TiMo2Ru3 (P4/mmm)

This crystal was modelled from TiTa2Ru3 (P4/mmm) by replacing Ta by Mo.

Method
We optimised the atoms and lattice with plane-wave r2SCAN in our DFT code, keeping the symmetry. We then ran the hybrid HSE06 (our DFT code) and RPA@r2SCAN (VASP) on the result. For comparison we relaxed it with PBEsol (our DFT code).

Computing times, on virtual CPUs of a shared Intel Xeon server
Method | k-points | One run
r2SCAN (our DFT code) | 12×12×4 | 51 s on 1 CPU
r2SCAN (GPAW) | 12×12×4 | not given
PBEsol (our DFT code) | 12×12×4 | 49 s on 1 CPU
MS-PBEl (VASP) | 12×12×4 | not given
r2SCAN+SOC (our DFT code) | 12×12×4 | 2.6 min on 1 CPU
HSE06 (our DFT code) | 10×10×3 | 43 s on 4 CPUs
HSEsol (our DFT code) | 10×10×3 | 42 s on 4 CPUs
RPA@r2SCAN (VASP) | n/a | not given
One run is the wall time to compute the 6-atom cell from scratch, at fixed geometry with those k-points, plus any analysis of its bands, orbitals and charges, which differs between methods. The RPA's time for a cell covers about twenty starts of its program, on the primitive cell and several k-meshes, which count as one run.

A machine-learned potential finds that this structure, once disturbed, distorts and gains at least 51 meV per atom. The RPA's numerical error is about 5 meV per atom in a crystal with a clear gap and 15 in one without, or at times three times that, so it doesn't resolve smaller differences. HSE06 tends to make a metal's bands too wide and its moments too large, so a GGA is often nearer to measurement. The density of states is a broadened average over interpolated bands, and can be 20% or more from the value at the Fermi level itself.

Properties
Property | Method and value
Formation energy (eV/atom) | r2SCAN gives −0.144, PBEsol gives −0.120, RPA@r2SCAN gives −0.124
Volume per atom (Å³) | r2SCAN gives 14.55, PBEsol gives 14.30
Bulk modulus (GPa) | PBEsol gives 278
Density of states at E_F (states/eV per atom) | r2SCAN gives 0.81, HSE06 gives 0.68, PBEsol gives 0.83
Shear modulus (GPa) | PBEsol gives 109
Debye temperature from elasticity (K) | PBEsol gives 443
Highest phonon at Γ (cm⁻¹) | PBEsol gives 282

It has no band gap in r2SCAN, and the states at the Fermi level are mainly Ru d and Mo d. It has none in HSE06 or HSEsol either.

Stability
At 0 K, PBEsol finds no imaginary vibration at the zone centre, though the machine-learned potential PET-OMAD-S finds it unstable, with imaginary vibration in a supercell of 24 atoms (down to 89i cm⁻¹).

Structure
The crystal is tetragonal, P4/mmm (No. 123), with a = 2.915 Å, c = 10.275 Å. Its sites are Ti 1a (0, 0, 0); Ru 1d (1/2, 1/2, 1/2), 2h (1/2, 1/2, 0.1513); Mo 2g (0, 0, 0.3249).